Relaxed structures: MgCdSSe

Films of MgCdSSe with (11-20) faces were cut to different thicknesses. Each has the bulk's composition, and bare surfaces. Indices refer to the conventional cell of the ordered crystal (P3m1). The in-plane lattice was held at the bulk's, and all atoms relaxed.

The (11-20) surface of MgCdSSe (P3m1), 4.2 Å film, relaxed in PBE (VASP):
8
Lattice="6.8678 0 0 0 7.2914 0 0 0 15.1049" pbc="T T F"
Se 4.46 1.259 6.159
S 0.933 6.053 6.531
Mg 6.758 0.814 7.139
Cd 3.301 6.457 7.204
Cd 3.301 2.811 7.901
Mg 6.758 4.46 7.966
S 0.933 2.408 8.574
Se 4.46 4.904 8.946

The (11-20) surface of MgCdSSe (P3m1), 6.3 Å film, relaxed in PBE (VASP):
12
Lattice="6.8678 0 0 0 7.2914 0 0 0 17.2097" pbc="T T F"
Se 4.374 1.409 6.227
S 0.83 5.979 6.523
Cd 3.239 6.451 6.82
Mg 6.749 0.848 6.903
S 0.87 2.338 8.605
Cd 3.546 2.345 8.605
Mg 0.242 4.803 8.605
Se 4.449 4.888 8.605
Mg 6.749 0.848 10.306
Cd 3.239 6.451 10.39
S 0.83 5.979 10.687
Se 4.374 1.409 10.983

The (11-20) surface of MgCdSSe (P3m1), 8.4 Å film, relaxed in PBE (VASP):
16
Lattice="6.8678 0 0 0 7.2914 0 0 0 19.3146" pbc="T T F"
Se 4.376 1.359 6.119
S 0.823 6.024 6.57
Cd 3.225 6.483 6.942
Mg 6.67 0.838 7.054
Cd 3.46 2.404 8.372
S 0.855 2.375 8.643
Mg 0.202 4.8 8.561
Se 4.427 4.883 8.677
Se 4.427 1.237 10.638
S 0.855 6.02 10.671
Mg 0.202 1.154 10.753
Cd 3.46 6.049 10.943
Mg 6.67 4.484 12.261
Cd 3.225 2.837 12.372
S 0.823 2.379 12.745
Se 4.376 5.005 13.195
